Computed properties of TiTa2Nb2N5 (R3m)

TiTa2Nb2N5 was modelled from ZrTa2Nb2N5 (R3m; itself made from NbN by substitution) by replacing Zr by Ti.

We optimised the atoms and lattice with plane-wave PBE, keeping the symmetry. For comparison we relaxed it with the machine-learned potential PET-OMat-S and r2SCAN.

Computing times, on virtual CPUs of a shared Intel Xeon (Granite Rapids) server
Method | k-points | One run
PBE | 11×11×11 | 3.1 min on 1 CPU
r2SCAN | 11×11×11 | 96 s on 2 CPUs
PET-OMat-S | n/a | under 1 s on 1 CPU
One run is the wall time to compute the 10-atom cell from scratch, at fixed geometry with those k-points, plus any analysis of its bands, orbitals and charges, which differs between methods.

A machine-learned potential finds that this structure, once disturbed, distorts and gains at least 55 meV per atom. The density of states is a broadened average over interpolated bands, and can be 20% or more from the value at the Fermi level itself. The k-mesh alone can make changes of about 3% in the density of states, so its trend here is hardly resolved.

The crystal is trigonal (R3m). Its primitive cell in POSCAR format:
TiTa2Nb2N5
1.0
-3.0838 0 0
1.5419 -2.6706 0
1.5419 0.8902 12.8292
N Ti Nb Ta
5 1 2 2
Direct
0.9972 0.9986 0.9958
0.1985 0.5993 0.7978
0.3971 0.1985 0.5956
0.6054 0.8027 0.4081
0.8018 0.4009 0.2026
0.9988 0.4994 0.4983
0.2046 0.1023 0.3068
0.4007 0.7003 0.101
0.5988 0.2994 0.8982
0.7971 0.8986 0.6957

Property | Method and value
Formation energy (eV/atom) | PBE gives −1.068, PET-OMat-S gives −1.090, r2SCAN gives −1.230
Volume per atom (Å³) | PBE gives 10.57, PET-OMat-S gives 10.69, r2SCAN gives 10.46
Bulk modulus (GPa) | PET-OMat-S gives 275
Density of states at E_F (states/eV per atom) | PBE gives 0.46, r2SCAN gives 0.43

It has no band gap in PBE, and the states at the Fermi level are mainly Nb d and Ta d.

At 0 K, PET-OMat-S finds it unstable, with imaginary vibration in a supercell of 40 atoms (down to 243i cm⁻¹).